Relaxed structures: BaPtCu

In BaPtCu, one Ba atom in 8 was replaced by Sr or La. All runs used one cell of 24 atoms, in which the atoms and the lattice relaxed.

BaPtCu (P-6m2), relaxed in SOGGA (VASP):
{"group": "P-6m2", "cell": {"a": 4.304, "c": 4.381}, "sites": [["Ba", "1e", "2/3", "1/3", 0], ["Cu", "1d", "1/3", "2/3", 0.5], ["Pt", "1b", 0, 0, 0.5]]}

BaPtCu (P-6m2), relaxed in r2SCAN+D3(BJ)-ATM (our DFT code):
{"group": "P-6m2", "cell": {"a": 4.342, "c": 4.467}, "sites": [["Ba", "1e", "2/3", "1/3", 0], ["Cu", "1d", "1/3", "2/3", 0.5], ["Pt", "1b", 0, 0, 0.5]]}

Sr substituting for Ba in BaPtCu (P-6m2), 1 in 8, relaxed in r2SCAN (our DFT code):
{"group": "P-6m2", "cell": {"a": 8.694, "c": 8.939}, "sites": [["Ba", "1b", 0, 0, 0.5], ["Ba", "3j", 0.0004, 0.5002, 0], ["Ba", "3k", 0.5006, 0.0012, 0.5], ["Cu", "2h", "1/3", "2/3", 0.2517], ["Cu", "6n", 0.3319, 0.166, 0.2455], ["Pt", "2i", "2/3", "1/3", 0.2499], ["Pt", "6n", 0.1661, 0.3322, 0.2467], ["Sr", "1a", 0, 0, 0]]}

Sr substituting for Ba in BaPtCu (P-6m2), 1 in 8, relaxed in PBEsol (our DFT code):
{"group": "P-6m2", "cell": {"a": 8.619, "c": 8.773}, "sites": [["Ba", "1b", 0, 0, 0.5], ["Ba", "3j", 0.0005, 0.5003, 0], ["Ba", "3k", 0.5006, 0.0013, 0.5], ["Cu", "2h", "1/3", "2/3", 0.252], ["Cu", "6n", 0.3321, 0.166, 0.2456], ["Pt", "2i", "2/3", "1/3", 0.2497], ["Pt", "6n", 0.1663, 0.3325, 0.2469], ["Sr", "1a", 0, 0, 0]]}

Sr substituting for Ba in BaPtCu (P-6m2), 1 in 8, relaxed in SOGGA (VASP):
{"group": "P-6m2", "cell": {"a": 8.592, "c": 8.71}, "sites": [["Ba", "1b", 0, 0, 0.5], ["Ba", "3j", 0.0007, 0.5003, 0], ["Ba", "3k", 0.5007, 0.0014, 0.5], ["Cu", "2h", "1/3", "2/3", 0.2523], ["Cu", "6n", 0.3322, 0.1661, 0.2457], ["Pt", "2i", "2/3", "1/3", 0.2495], ["Pt", "6n", 0.1664, 0.3327, 0.2472], ["Sr", "1a", 0, 0, 0]]}

Sr substituting for Ba in BaPtCu (P-6m2), 1 in 8, relaxed in r2SCAN+D3(BJ)-ATM (our DFT code):
{"group": "P-6m2", "cell": {"a": 8.667, "c": 8.867}, "sites": [["Ba", "1b", 0, 0, 0.5], ["Ba", "3j", 0.0004, 0.5002, 0], ["Ba", "3k", 0.5005, 0.0011, 0.5], ["Cu", "2h", "1/3", "2/3", 0.2516], ["Cu", "6n", 0.3319, 0.1659, 0.2455], ["Pt", "2i", "2/3", "1/3", 0.25], ["Pt", "6n", 0.1661, 0.3323, 0.2465], ["Sr", "1a", 0, 0, 0]]}

Sr substituting for Ba in BaPtCu (P-6m2), 1 in 8, relaxed in HSE06 (our DFT code):
{"group": "P-6m2", "cell": {"a": 8.812, "c": 8.837}, "sites": [["Ba", "1b", 0, 0, 0.5], ["Ba", "3j", 0.0007, 0.5004, 0], ["Ba", "3k", 0.5007, 0.0014, 0.5], ["Cu", "2h", "1/3", "2/3", 0.2521], ["Cu", "6n", 0.3319, 0.166, 0.2453], ["Pt", "2i", "2/3", "1/3", 0.25], ["Pt", "6n", 0.1662, 0.3323, 0.2466], ["Sr", "1a", 0, 0, 0]]}

La substituting for Ba in BaPtCu (P-6m2), 1 in 8, relaxed in r2SCAN (our DFT code):
{"group": "P-6m2", "cell": {"a": 8.725, "c": 8.83}, "sites": [["Ba", "1b", 0, 0, 0.5], ["Ba", "3j", 0.5011, 0.0023, 0], ["Ba", "3k", 0.0006, 0.5003, 0.5], ["Cu", "2h", "1/3", "2/3", 0.246], ["Cu", "6n", 0.3334, 0.1667, 0.2434], ["La", "1a", 0, 0, 0], ["Pt", "2i", "2/3", "1/3", 0.254], ["Pt", "6n", 0.1636, 0.3272, 0.2382]]}

La substituting for Ba in BaPtCu (P-6m2), 1 in 8, relaxed in PBEsol (our DFT code):
{"group": "P-6m2", "cell": {"a": 8.647, "c": 8.661}, "sites": [["Ba", "1b", 0, 0, 0.5], ["Ba", "3j", 0.5017, 0.0033, 0], ["Ba", "3k", 0.0016, 0.5008, 0.5], ["Cu", "2h", "1/3", "2/3", 0.2446], ["Cu", "6n", 0.3336, 0.1668, 0.2437], ["La", "1a", 0, 0, 0], ["Pt", "2i", "2/3", "1/3", 0.2553], ["Pt", "6n", 0.1638, 0.3277, 0.2374]]}

La substituting for Ba in BaPtCu (P-6m2), 1 in 8, relaxed in SOGGA (VASP):
{"group": "P-6m2", "cell": {"a": 8.619, "c": 8.59}, "sites": [["Ba", "1b", 0, 0, 0.5], ["Ba", "3j", 0.5019, 0.0039, 0], ["Ba", "3k", 0.002, 0.501, 0.5], ["Cu", "2h", "1/3", "2/3", 0.2437], ["Cu", "6n", 0.3336, 0.1668, 0.2439], ["La", "1a", 0, 0, 0], ["Pt", "2i", "2/3", "1/3", 0.2558], ["Pt", "6n", 0.1639, 0.3277, 0.2371]]}

La substituting for Ba in BaPtCu (P-6m2), 1 in 8, relaxed in r2SCAN+D3(BJ)-ATM (our DFT code):
{"group": "P-6m2", "cell": {"a": 8.7, "c": 8.754}, "sites": [["Ba", "1b", 0, 0, 0.5], ["Ba", "3j", 0.5012, 0.0025, 0], ["Ba", "3k", 0.001, 0.5005, 0.5], ["Cu", "2h", "1/3", "2/3", 0.246], ["Cu", "6n", 0.3335, 0.1667, 0.2436], ["La", "1a", 0, 0, 0], ["Pt", "2i", "2/3", "1/3", 0.2543], ["Pt", "6n", 0.1636, 0.3273, 0.2383]]}

La substituting for Ba in BaPtCu (P-6m2), 1 in 8, relaxed in HSE06 (our DFT code):
{"group": "P-6m2", "cell": {"a": 8.842, "c": 8.722}, "sites": [["Ba", "1b", 0, 0, 0.5], ["Ba", "3j", 0.5012, 0.0025, 0], ["Ba", "3k", 0.0003, 0.5001, 0.5], ["Cu", "2h", "1/3", "2/3", 0.2454], ["Cu", "6n", 0.3338, 0.1669, 0.2434], ["La", "1a", 0, 0, 0], ["Pt", "2i", "2/3", "1/3", 0.2549], ["Pt", "6n", 0.163, 0.326, 0.2364]]}
